Relaxed structures from a DFT study of K on Ti's site in TiO2 (P42/mnm)

They can include metastable forms and reference structures, such as a clean host or a free molecule. Learned potentials proposed many of the starting structures, and made any amorphous part.

A periodic cell (KO52Ti25, charge -3), relaxed in DD-RSH-CAM:
78
Lattice="9.1927 0 -2.9531 0 4.5963 -8.8593 4.5963 9.1927 0" pbc="T T T"
Ti 11.454 11.442 -10.351
Ti 6.954 6.825 -10.331
O 10.08 8.288 -10.3
O 8.288 10.05 -10.335
O 10.056 12.884 -10.296
O 8.2 5.589 -9.984
Ti 4.606 4.667 -8.859
O 1.623 6.2 -8.856
O 3.28 7.891 -8.858
Ti 4.633 9.195 -8.88
O 5.988 10.688 -8.858
O 7.733 12.434 -8.858
O 12.342 12.369 -8.861
K 4.671 13.716 -8.859
Ti 9.204 4.59 -8.815
O 5.928 6.05 -8.819
O 10.63 6.027 -8.849
O 7.753 7.835 -8.815
Ti 9.181 9.181 -8.841
O 10.553 10.575 -8.835
O 12.907 10.11 -7.46
O 5.473 3.717 -7.41
O 3.71 5.495 -7.353
Ti 2.321 6.934 -7.369
Ti 6.926 6.914 -7.364
O 5.513 8.342 -7.399
O 10.082 8.296 -7.375
O 3.719 10.114 -7.38
O 8.296 10.074 -7.375
Ti 6.891 11.526 -7.359
Ti 11.49 11.511 -7.41
O 8.296 5.506 -7.314
O 1.03 3.576 -6.964
O 7.732 3.237 -5.957
O 3.292 3.15 -5.858
Ti 4.597 4.553 -5.898
Ti 9.176 4.586 -5.891
O 6.016 6.003 -5.911
O 10.583 5.98 -5.936
O 3.22 7.817 -5.879
O 7.791 7.786 -5.908
Ti 4.614 9.222 -5.924
Ti 9.208 9.227 -5.905
O 10.531 10.63 -5.946
O 6.081 10.536 -5.845
O 12.804 10.186 -4.785
O 5.507 8.276 -4.511
O 10.087 8.296 -4.467
Ti 6.942 2.225 -4.45
Ti 2.303 2.296 -4.4
O 5.506 3.718 -4.437
O 10.088 3.689 -4.435
O 8.296 5.447 -4.417
O 3.722 5.498 -4.44
Ti 11.487 6.845 -4.44
Ti 2.318 6.888 -4.428
Ti 6.86 6.893 -4.447
O 8.333 10.07 -4.398
O 0.904 3.68 -4.34
O 6.062 1.356 -2.952
O 7.815 3.113 -2.954
O 3.251 3.215 -2.973
Ti 4.656 4.586 -2.97
O 6.063 5.937 -3.008
O 10.53 5.895 -2.953
O 12.141 7.627 -2.953
O 7.893 7.729 -3.005
O 3.173 7.766 -2.963
Ti 9.197 9.132 -2.962
Ti 4.611 9.193 -2.996
O 1.46 1.424 -2.948
Ti 9.164 4.594 -2.942
O 5.637 8.174 -1.892
O 3.735 0.902 -1.507
Ti 2.337 2.359 -1.462
O 5.514 3.748 -1.477
O 3.727 5.514 -1.505
Ti 6.892 6.937 -1.484

A periodic cell (KO52Ti25, charge -2, net moment 1 μB), relaxed in DD-RSH-CAM:
78
Lattice="9.1927 0 -2.9531 0 4.5963 -8.8593 4.5963 9.1927 0" pbc="T T T"
Ti 6.98 6.808 -10.333
O 10.092 8.29 -10.299
O 8.294 10.03 -10.334
Ti 11.457 11.442 -10.347
O 10.048 12.897 -10.287
O 8.218 5.556 -10.049
Ti 4.585 4.687 -8.869
O 1.602 6.211 -8.854
O 3.281 7.888 -8.856
Ti 4.636 9.222 -8.912
O 7.709 12.449 -8.875
O 12.327 12.376 -8.853
K 4.77 13.63 -8.932
Ti 9.203 4.595 -8.835
O 5.939 6.045 -8.817
O 10.619 6.031 -8.845
O 7.766 7.816 -8.82
Ti 9.217 9.13 -8.803
O 10.542 10.58 -8.832
O 6.015 10.658 -8.845
O 12.884 10.115 -7.465
O 5.454 3.723 -7.404
O 3.701 5.5 -7.351
Ti 6.914 6.899 -7.363
Ti 11.478 6.863 -7.366
Ti 2.323 6.957 -7.373
O 5.506 8.339 -7.403
O 10.078 8.294 -7.365
O 3.717 10.124 -7.387
O 8.304 10.071 -7.377
Ti 11.414 11.574 -7.422
O 8.287 5.511 -7.323
Ti 6.896 11.527 -7.329
O 1.027 3.571 -6.961
O 7.714 3.247 -5.951
Ti 4.604 9.177 -5.976
Ti 4.571 4.586 -5.884
Ti 9.134 4.594 -5.9
O 6.005 6.016 -5.899
O 10.571 5.987 -5.934
O 3.219 7.825 -5.881
O 7.778 7.793 -5.896
Ti 9.185 9.275 -5.882
O 10.512 10.644 -5.928
O 3.286 3.152 -5.844
O 6.077 10.542 -5.846
O 12.79 10.199 -4.763
O 5.492 8.304 -4.518
O 10.08 8.308 -4.458
Ti 2.251 2.286 -4.392
Ti 6.913 2.262 -4.433
O 10.082 3.696 -4.439
O 5.504 3.753 -4.417
O 8.28 5.444 -4.401
O 3.707 5.507 -4.434
Ti 11.462 6.876 -4.425
Ti 6.847 6.966 -4.446
O 8.313 10.069 -4.386
O 0.884 3.674 -4.335
Ti 4.465 9.284 -3.08
O 6.044 1.376 -2.951
O 3.236 3.225 -2.97
Ti 4.598 4.56 -2.955
Ti 9.198 4.567 -2.987
O 6.023 6.026 -2.955
O 7.898 7.731 -2.983
O 3.152 7.793 -2.968
Ti 9.205 9.13 -2.953
O 1.439 1.4 -2.925
O 7.814 3.121 -2.95
O 10.52 5.91 -2.949
O 12.133 7.651 -2.946
O 5.57 8.008 -1.966
O 3.726 0.915 -1.496
O 5.506 3.764 -1.485
O 3.706 5.523 -1.492
Ti 7.033 6.79 -1.454
Ti 2.339 2.354 -1.443

A periodic cell (KO52Ti25, atomic moments summing to 0.9 μB), relaxed in r2SCAN:
78
Lattice="9.1927 0 -2.9531 0 4.5963 -8.8593 4.5963 9.1927 0" pbc="T T T"
K 9.512 5.956 -11.569
Ti 6.798 6.86 -10.313
O 10.122 8.213 -10.327
O 8.304 9.983 -10.337
Ti 11.521 11.5 -10.346
O 10.114 12.907 -10.301
O 7.968 5.477 -9.949
Ti 9.118 4.526 -8.897
Ti 4.606 4.639 -8.854
O 10.596 6.051 -8.875
O 3.078 7.648 -8.866
Ti 4.614 9.235 -8.862
O 5.942 10.617 -8.886
O 7.891 12.267 -8.873
O 7.737 7.812 -8.828
Ti 9.202 9.084 -8.797
O 10.531 10.564 -8.844
O 12.401 12.308 -8.827
O 5.839 6.065 -8.747
O 5.49 3.747 -7.393
O 3.589 5.463 -7.379
Ti 6.918 6.86 -7.36
O 5.451 8.295 -7.376
O 3.64 10.022 -7.373
O 8.263 10.03 -7.397
O 12.851 10.109 -7.414
Ti 11.364 11.464 -7.408
Ti 6.841 11.647 -7.428
O 0.974 3.736 -7.262
O 8.268 5.504 -7.31
Ti 11.345 6.767 -7.262
O 10.084 8.26 -7.336
Ti 2.529 7.079 -7.135
O 3.251 3.16 -5.92
O 7.731 3.22 -5.934
Ti 9.094 4.528 -5.904
Ti 4.565 4.584 -5.881
O 5.959 6.014 -5.871
O 7.77 7.785 -5.88
Ti 4.686 9.232 -5.915
Ti 9.102 9.283 -5.903
O 5.991 10.602 -5.95
O 10.483 10.644 -5.921
O 10.558 5.941 -5.843
O 3.276 7.82 -5.731
O 12.748 10.16 -4.65
Ti 2.212 2.304 -4.492
O 10.114 8.298 -4.46
Ti 6.865 2.312 -4.415
O 10.064 3.559 -4.386
O 0.903 3.704 -4.406
O 5.487 3.751 -4.415
O 8.279 5.434 -4.392
O 3.658 5.473 -4.416
Ti 6.848 6.962 -4.438
Ti 11.539 6.966 -4.354
O 5.533 8.328 -4.435
O 8.261 10.058 -4.401
O 5.985 1.379 -2.979
O 1.382 1.456 -3.034
O 3.228 3.212 -3.035
Ti 9.269 4.594 -2.993
Ti 9.252 9.118 -2.988
Ti 4.417 9.271 -2.992
O 7.765 3.134 -2.9
Ti 4.629 4.684 -2.947
O 10.552 5.969 -2.935
O 5.953 6.052 -2.905
O 3.241 7.744 -2.93
O 7.868 7.725 -2.932
O 12.355 7.716 -2.917
Ti 2.458 2.347 -1.674
O 5.792 8.497 -1.577
O 3.838 0.986 -1.549
O 5.422 3.694 -1.461
O 3.648 5.454 -1.458
Ti 7.073 6.725 -1.473
O 1.883 0.236 -0.93
